Crystal record: NaMn7O7F (P3m1)

The starting structure is that of LiCo7O7F (P3m1), with Co replaced by Mn and Li replaced by Na.

How was it computed?
PBE: plane-wave DFT (Quantum ESPRESSO), gave the structure
PBE0: hybrid DFT (VASP), at the PBE geometry

Computing times, on virtual CPUs of a shared server
Method | k-points | One run
PBE (Quantum ESPRESSO) | 8×8×1 | 10 min on 8 CPUs
r2SCAN (VASP) | 8×8×1 | not given
PBE0 (VASP) | 5×5×1 | not given
One run is the wall time to compute the 16-atom cell from scratch, at fixed geometry with those k-points, plus any analysis of its bands, orbitals and charges, which differs between methods.

The formation energy's elemental references include antiferromagnetic fcc Mn. Bulk NaMn7O7F was computed with parallel spins. At its relaxed geometry under PBE, one antiparallel start ends about 130 meV per magnetic atom lower, so the moment, gap and stability given are not the ground state's.

Where are the atoms?
The crystal is trigonal (P3m1). Its primitive cell in extended XYZ format, in Å:
16
Lattice="0 1.727 -2.9912 0 1.727 2.9912 21.845 0 0" pbc="T T T"
O 0.11 1.727 0.997
O 5.476 1.727 0.997
O 16.059 1.727 0.997
O 10.825 1.727 0.997
O 8.155 1.727 -0.997
O 2.793 1.727 -0.997
O 13.465 1.727 -0.997
F 19.341 1.727 -0.997
Na 18.36 1.727 0.997
Mn 7.584 1.727 0.997
Mn 2.245 1.727 0.997
Mn 12.932 1.727 0.997
Mn 4.91 1.727 -0.997
Mn 15.574 1.727 -0.997
Mn 10.259 1.727 -0.997
Mn 21.449 1.727 -0.997

Na has 3 F at 2.22 and 1 O at 2.30 Å.

What does the calculation predict?
Property | PBE | PBE0
Band gap (eV) | 0.00 | 0.77
Formation energy (eV/atom) | −1.458 | n/a
Spin moment per atom (μB) | 2.19 | 2.19
Volume per atom (Å³) | 14.11 | n/a

It has no band gap in PBE. The machine-learned potential MACE-MPA-0 has no result, as it relaxes the parent to another structure.